Relaxed structures: IrTe2

Biaxial strain was applied to IrTe2 in the (001) plane. Positive strain is tensile. The atoms and the rest of the lattice relaxed, so that the only stress is the imposed one.

IrTe2 (C2/m), relaxed in r2SCAN (VASP):
{"group": "C2/m", "cell": {"a": 20.062, "b": 4.028, "c": 5.402, "beta": 90.39}, "sites": [["Ir", "2c", 0, 0, 0.5], ["Ir", "4i", 0.1594, 0.5, 0.9976], ["Te", "4i", 0.0443, 0.5, 0.2216], ["Te", "4i", 0.121, 0, 0.7128], ["Te", "4i", 0.2193, 0, 0.2382]]}

IrTe2 (C2/m), relaxed in PW91 (SIESTA):
{"group": "C2/m", "cell": {"a": 20.164, "b": 4.047, "c": 5.512, "beta": 90.13}, "sites": [["Ir", "2c", 0, 0, 0.5], ["Ir", "4i", 0.1596, 0.5, 0.9954], ["Te", "4i", 0.0441, 0.5, 0.2212], ["Te", "4i", 0.1214, 0, 0.7107], ["Te", "4i", 0.2191, 0, 0.2387]]}

IrTe2 (C2/m), -1% biaxial strain in the (001) plane, relaxed in r2SCAN (VASP):
{"group": "C2/m", "cell": {"a": 19.862, "b": 3.989, "c": 5.464, "beta": 90.35}, "sites": [["Ir", "2c", 0, 0, 0.5], ["Ir", "4i", 0.1592, 0.5, 0.9977], ["Te", "4i", 0.044, 0.5, 0.2211], ["Te", "4i", 0.1214, 0, 0.7125], ["Te", "4i", 0.2192, 0, 0.2382]]}

IrTe2 (C2/m), -1% biaxial strain in the (001) plane, relaxed in PBEsol (VASP):
{"group": "C2/m", "cell": {"a": 19.763, "b": 3.98, "c": 5.356, "beta": 90.7}, "sites": [["Ir", "2c", 0, 0, 0.5], ["Ir", "4i", 0.1595, 0.5, 0], ["Te", "4i", 0.0443, 0.5, 0.2226], ["Te", "4i", 0.1217, 0, 0.7126], ["Te", "4i", 0.2201, 0, 0.2441]]}

IrTe2 (C2/m), -1% biaxial strain in the (001) plane, relaxed in PW91 (SIESTA):
{"group": "C2/m", "cell": {"a": 19.963, "b": 4.006, "c": 5.578, "beta": 90.04}, "sites": [["Ir", "2c", 0, 0, 0.5], ["Ir", "4i", 0.1595, 0.5, 0.9952], ["Te", "4i", 0.0439, 0.5, 0.2204], ["Te", "4i", 0.1216, 0, 0.7104], ["Te", "4i", 0.2189, 0, 0.2391]]}

IrTe2 (C2/m), +1% biaxial strain in the (001) plane, relaxed in r2SCAN (VASP):
{"group": "C2/m", "cell": {"a": 20.263, "b": 4.069, "c": 5.341, "beta": 90.42}, "sites": [["Ir", "2c", 0, 0, 0.5], ["Ir", "4i", 0.1595, 0.5, 0.9975], ["Te", "4i", 0.0445, 0.5, 0.2221], ["Te", "4i", 0.1207, 0, 0.7132], ["Te", "4i", 0.2193, 0, 0.2381]]}

IrTe2 (C2/m), +1% biaxial strain in the (001) plane, relaxed in PBEsol (VASP):
{"group": "C2/m", "cell": {"a": 20.163, "b": 4.061, "c": 5.227, "beta": 90.73}, "sites": [["Ir", "2c", 0, 0, 0.5], ["Ir", "4i", 0.1598, 0.5, 0.9998], ["Te", "4i", 0.0449, 0.5, 0.2239], ["Te", "4i", 0.1209, 0, 0.7134], ["Te", "4i", 0.2202, 0, 0.2435]]}

IrTe2 (C2/m), +1% biaxial strain in the (001) plane, relaxed in PW91 (SIESTA):
{"group": "C2/m", "cell": {"a": 20.366, "b": 4.087, "c": 5.449, "beta": 90.15}, "sites": [["Ir", "2c", 0, 0, 0.5], ["Ir", "4i", 0.1597, 0.5, 0.995], ["Te", "4i", 0.0444, 0.5, 0.2219], ["Te", "4i", 0.121, 0, 0.7111], ["Te", "4i", 0.219, 0, 0.2384]]}

IrTe2 (C2/m), +2% biaxial strain in the (001) plane, relaxed in r2SCAN (VASP):
{"group": "C2/m", "cell": {"a": 20.464, "b": 4.11, "c": 5.285, "beta": 90.44}, "sites": [["Ir", "2c", 0, 0, 0.5], ["Ir", "4i", 0.1596, 0.5, 0.9973], ["Te", "4i", 0.0447, 0.5, 0.2227], ["Te", "4i", 0.1204, 0, 0.7136], ["Te", "4i", 0.2193, 0, 0.2378]]}

IrTe2 (C2/m), +2% biaxial strain in the (001) plane, relaxed in PBEsol (VASP):
{"group": "C2/m", "cell": {"a": 20.362, "b": 4.101, "c": 5.168, "beta": 90.73}, "sites": [["Ir", "2c", 0, 0, 0.5], ["Ir", "4i", 0.1599, 0.5, 0.9996], ["Te", "4i", 0.0452, 0.5, 0.2246], ["Te", "4i", 0.1206, 0, 0.7139], ["Te", "4i", 0.2202, 0, 0.243]]}

IrTe2 (C2/m), +2% biaxial strain in the (001) plane, relaxed in PW91 (SIESTA):
{"group": "C2/m", "cell": {"a": 20.568, "b": 4.128, "c": 5.385, "beta": 90.27}, "sites": [["Ir", "2c", 0, 0, 0.5], ["Ir", "4i", 0.1598, 0.5, 0.9954], ["Te", "4i", 0.0447, 0.5, 0.2226], ["Te", "4i", 0.1209, 0, 0.7117], ["Te", "4i", 0.2193, 0, 0.2386]]}

IrTe2 (C2/m), +2% biaxial strain in the (001) plane, other dimensions held, relaxed in r2SCAN (VASP):
{"group": "C2/m", "cell": {"a": 20.464, "b": 4.11, "c": 5.401, "beta": 90.4}, "sites": [["Ir", "2c", 0, 0, 0.5], ["Ir", "4i", 0.1594, 0.5, 0.996], ["Te", "4i", 0.0445, 0.5, 0.223], ["Te", "4i", 0.1204, 0, 0.7144], ["Te", "4i", 0.2188, 0, 0.2326]]}

IrTe2 (C2/m), +2% biaxial strain in the (001) plane, other dimensions held, relaxed in PBEsol (VASP):
{"group": "C2/m", "cell": {"a": 20.362, "b": 4.101, "c": 5.29, "beta": 90.73}, "sites": [["Ir", "2c", 0, 0, 0.5], ["Ir", "4i", 0.1596, 0.5, 0.9981], ["Te", "4i", 0.0449, 0.5, 0.2248], ["Te", "4i", 0.1206, 0, 0.7145], ["Te", "4i", 0.2197, 0, 0.2376]]}

IrTe2 (C2/m), +2% biaxial strain in the (001) plane, other dimensions held, relaxed in PW91 (SIESTA):
{"group": "C2/m", "cell": {"a": 20.568, "b": 4.128, "c": 5.512, "beta": 90.14}, "sites": [["Ir", "2c", 0, 0, 0.5], ["Ir", "4i", 0.1595, 0.5, 0.9937], ["Te", "4i", 0.0445, 0.5, 0.2229], ["Te", "4i", 0.1208, 0, 0.7127], ["Te", "4i", 0.2186, 0, 0.2331]]}
